Relaxed structures: LiSbO3

Films of LiSbO3 with (11-20) faces were cut to different thicknesses. Each has the bulk's composition, and bare surfaces. Indices refer to the conventional cell of the ordered crystal (R-3c). The in-plane lattice was held at the bulk's, and all atoms relaxed.

The (11-20) surface of LiSbO3 (R-3c), 5.2 Å film, relaxed in HSE06:
20
Lattice="7.4435 -0.0235 0 -0.3248 5.373 0 0 0 17.5029" pbc="T T F"
O 6.04 1.371 6.463
O 1.305 3.677 6.463
Li 3.673 2.524 6.883
O 3.51 5.21 6.974
Li -0.049 2.536 7.083
Sb 5.671 0.04 7.675
Sb 1.674 5.008 7.675
O 2.298 1.543 8.096
O 5.047 3.505 8.096
O -0.212 5.222 8.273
O -0.049 2.536 9.23
O 5.209 0.819 9.407
O 2.136 4.229 9.407
Sb 1.837 2.321 9.828
Sb 5.508 2.727 9.828
Li -0.212 5.222 10.42
O 3.673 2.524 10.529
Li 3.51 5.21 10.62
O 1.468 0.99 11.04
O 5.878 4.057 11.04

The (11-20) surface of LiSbO3 (R-3c), 5.2 Å film, relaxed in PBEsol:
20
Lattice="7.4856 0.0002 0 -0.3095 5.3925 0 0 0 17.5029" pbc="T T F"
O 6.05 1.442 6.465
O 1.353 3.649 6.465
Li 3.702 2.545 6.857
O 3.547 5.242 6.9
Li -0.041 2.545 7.132
Sb 5.689 0.074 7.662
Sb 1.714 5.017 7.662
O 2.339 1.557 8.082
O 5.064 3.534 8.082
O -0.196 5.242 8.267
O -0.041 2.545 9.236
O 5.219 0.837 9.421
O 2.184 4.253 9.421
Sb 1.868 2.321 9.84
Sb 5.535 2.77 9.84
Li -0.196 5.242 10.371
O 3.702 2.545 10.603
Li 3.547 5.242 10.646
O 1.508 0.952 11.038
O 5.895 4.138 11.038

The (11-20) surface of LiSbO3 (R-3c), 5.2 Å film, relaxed in r2SCAN:
20
Lattice="7.4608 -0.0135 0 -0.3183 5.381 0 0 0 17.5029" pbc="T T F"
O 6.044 1.404 6.465
O 1.325 3.662 6.465
Li 3.685 2.533 6.856
O 3.525 5.223 6.935
Li -0.046 2.54 7.113
Sb 5.678 0.05 7.664
Sb 1.692 5.016 7.664
O 2.32 1.549 8.098
O 5.049 3.516 8.098
O -0.205 5.23 8.269
O -0.046 2.54 9.234
O 5.208 0.826 9.405
O 2.161 4.24 9.405
Sb 1.851 2.325 9.839
Sb 5.518 2.74 9.839
Li -0.205 5.23 10.39
O 3.685 2.533 10.568
Li 3.525 5.223 10.647
O 1.484 0.971 11.038
O 5.885 4.095 11.038

The (11-20) surface of LiSbO3 (R-3c), 7.8 Å film, relaxed in HSE06:
30
Lattice="7.4435 -0.0235 0 -0.3248 5.373 0 0 0 20.0942" pbc="T T F"
O 6.097 1.307 6.399
O 1.248 3.741 6.399
O 3.51 5.21 6.884
Li -0.049 2.536 7.042
Li 3.673 2.524 7.177
Sb 1.672 5.092 7.574
Sb 5.348 5.329 7.574
O -0.212 5.222 8.178
O 2.296 1.561 8.287
O 5.049 3.487 8.287
O 5.144 0.813 9.222
O 2.201 4.235 9.222
O -0.049 2.536 9.406
Sb 1.812 2.53 10.047
Sb 5.533 2.518 10.047
Li -0.212 5.222 9.996
Li 3.51 5.21 10.099
O 3.673 2.524 10.688
O 1.422 0.825 10.872
O 5.923 4.223 10.872
O 6.018 1.549 11.807
O 1.328 3.499 11.807
O 3.51 5.21 11.916
Sb 5.394 5.08 12.52
Sb 1.626 5.341 12.52
Li -0.049 2.536 12.917
Li 3.673 2.524 13.052
O -0.212 5.222 13.21
O 2.375 1.319 13.695
O 4.97 3.729 13.695

The (11-20) surface of LiSbO3 (R-3c), 7.8 Å film, relaxed in PBEsol:
30
Lattice="7.4856 0.0002 0 -0.3095 5.3925 0 0 0 20.0942" pbc="T T F"
O 6.07 1.429 6.433
O 1.334 3.662 6.433
O 3.547 5.242 6.791
Li 3.702 2.545 7.114
Li -0.041 2.545 7.169
Sb 1.718 5.095 7.55
Sb 5.375 5.389 7.55
O -0.196 5.242 8.121
O 2.353 1.562 8.287
O 5.05 3.529 8.287
O 5.158 0.818 9.237
O 2.245 4.272 9.237
O -0.041 2.545 9.348
Sb 1.83 2.545 10.047
Sb 5.573 2.545 10.047
Li -0.196 5.242 9.96
Li 3.547 5.242 10.134
O 3.702 2.545 10.747
O 1.415 0.818 10.857
O 5.988 4.272 10.857
O 6.096 1.562 11.807
O 1.307 3.529 11.807
O 3.547 5.242 11.973
Sb 5.461 5.095 12.544
Sb 1.632 5.389 12.544
Li 3.702 2.545 12.925
Li -0.041 2.545 12.98
O -0.196 5.242 13.303
O 2.327 1.429 13.661
O 5.076 3.662 13.661

The (11-20) surface of LiSbO3 (R-3c), 7.8 Å film, relaxed in r2SCAN:
30
Lattice="7.4608 -0.0135 0 -0.3183 5.381 0 0 0 20.0942" pbc="T T F"
O 6.079 1.376 6.428
O 1.29 3.69 6.428
O 3.525 5.223 6.842
Li -0.046 2.54 7.146
Li 3.685 2.533 7.121
Sb 1.692 5.093 7.562
Sb 5.358 5.353 7.562
O -0.205 5.23 8.153
O 2.327 1.558 8.295
O 5.042 3.507 8.295
O 5.15 0.816 9.227
O 2.219 4.25 9.227
O -0.046 2.54 9.374
Sb 1.819 2.536 10.047
Sb 5.55 2.529 10.047
Li -0.205 5.23 9.983
Li 3.525 5.223 10.111
O 3.685 2.533 10.72
O 1.42 0.822 10.867
O 5.949 4.243 10.867
O 6.058 1.552 11.799
O 1.312 3.514 11.799
O 3.525 5.223 11.941
Sb 5.423 5.087 12.532
Sb 1.628 5.36 12.532
Li 3.685 2.533 12.948
Li -0.046 2.54 12.973
O -0.205 5.23 13.253
O 2.349 1.382 13.667
O 5.02 3.683 13.667

The (11-20) surface of LiSbO3 (R-3c), 10.4 Å film, relaxed in HSE06:
40
Lattice="7.4435 -0.0235 0 -0.3248 5.373 0 0 0 22.6854" pbc="T T F"
O 6.109 1.309 6.398
O 1.236 3.739 6.398
O 3.51 5.21 6.895
Li -0.049 2.536 7.012
Li 3.673 2.524 7.185
Sb 5.673 -0.012 7.6
Sb 1.672 5.06 7.6
O -0.212 5.222 8.232
O 2.29 1.534 8.293
O 5.055 3.514 8.293
O 5.111 0.861 9.218
O 2.234 4.187 9.218
O -0.049 2.536 9.387
Sb 1.803 2.462 10.026
Sb 5.543 2.586 10.026
Li -0.212 5.222 10.092
Li 3.51 5.21 10.173
O 3.673 2.524 10.651
O 1.472 0.783 10.986
O 5.873 4.265 10.986
O 6.036 1.578 11.699
O 1.31 3.47 11.699
O 3.51 5.21 12.034
Li 3.673 2.524 12.512
Li -0.049 2.536 12.593
Sb 1.64 5.149 12.66
Sb 5.38 5.272 12.66
O -0.212 5.222 13.298
O 2.396 1.5 13.468
O 4.949 3.548 13.468
O 5.217 0.828 14.392
O 2.128 4.22 14.392
O -0.049 2.536 14.453
Sb 1.835 2.373 15.085
Sb 5.511 2.675 15.085
Li 3.51 5.21 15.501
Li -0.212 5.222 15.674
O 3.673 2.524 15.79
O 1.398 1.053 16.288
O 5.947 3.995 16.288

The (11-20) surface of LiSbO3 (R-3c), 10.4 Å film, relaxed in PBEsol:
40
Lattice="7.4856 0.0002 0 -0.3095 5.3925 0 0 0 22.6854" pbc="T T F"
O 6.075 1.441 6.42
O 1.328 3.649 6.42
O 3.547 5.242 6.799
Li -0.041 2.545 7.143
Li 3.702 2.545 7.105
Sb 5.687 0.033 7.564
Sb 1.716 5.058 7.564
O -0.196 5.242 8.161
O 2.344 1.529 8.282
O 5.059 3.561 8.282
O 5.144 0.867 9.228
O 2.259 4.223 9.228
O -0.041 2.545 9.326
Sb 1.823 2.47 10.018
Sb 5.58 2.621 10.018
Li -0.196 5.242 10.05
Li 3.547 5.242 10.158
O 3.702 2.545 10.671
O 1.456 0.779 10.981
O 5.947 4.312 10.981
O 6.102 1.616 11.704
O 1.301 3.475 11.704
O 3.547 5.242 12.014
Li 3.702 2.545 12.528
Li -0.041 2.545 12.636
Sb 1.668 5.166 12.667
Sb 5.425 5.317 12.667
O -0.196 5.242 13.36
O 2.413 1.527 13.457
O 4.99 3.564 13.457
O 5.213 0.865 14.403
O 2.19 4.226 14.403
O -0.041 2.545 14.525
Sb 1.871 2.361 15.121
Sb 5.532 2.729 15.121
Li -0.196 5.242 15.542
Li 3.547 5.242 15.58
O 3.702 2.545 15.886
O 1.482 0.953 16.266
O 5.921 4.138 16.266

The (11-20) surface of LiSbO3 (R-3c), 10.4 Å film, relaxed in r2SCAN:
40
Lattice="7.4608 -0.0135 0 -0.3183 5.381 0 0 0 22.6854" pbc="T T F"
O 6.088 1.383 6.422
O 1.281 3.683 6.422
O 3.525 5.223 6.851
Li -0.046 2.54 7.124
Li 3.685 2.533 7.118
Sb 5.677 0.005 7.583
Sb 1.692 5.061 7.583
O -0.205 5.23 8.199
O 2.319 1.53 8.295
O 5.05 3.536 8.295
O 5.128 0.86 9.223
O 2.241 4.205 9.223
O -0.046 2.54 9.357
Sb 1.812 2.468 10.023
Sb 5.557 2.597 10.023
Li -0.205 5.23 10.075
Li 3.525 5.223 10.164
O 3.685 2.533 10.662
O 1.462 0.786 10.987
O 5.907 4.28 10.987
O 6.066 1.59 11.699
O 1.303 3.476 11.699
O 3.525 5.223 12.024
Li 3.685 2.533 12.522
Li -0.046 2.54 12.611
Sb 1.653 5.159 12.662
Sb 5.398 5.288 12.662
O -0.205 5.23 13.328
O 2.4 1.515 13.463
O 4.969 3.551 13.463
O 5.21 0.845 14.39
O 2.16 4.22 14.39
O -0.046 2.54 14.487
Sb 1.851 2.37 15.103
Sb 5.518 2.696 15.103
Li -0.205 5.23 15.561
Li 3.525 5.223 15.567
O 3.685 2.533 15.835
O 1.44 0.993 16.263
O 5.929 4.073 16.263
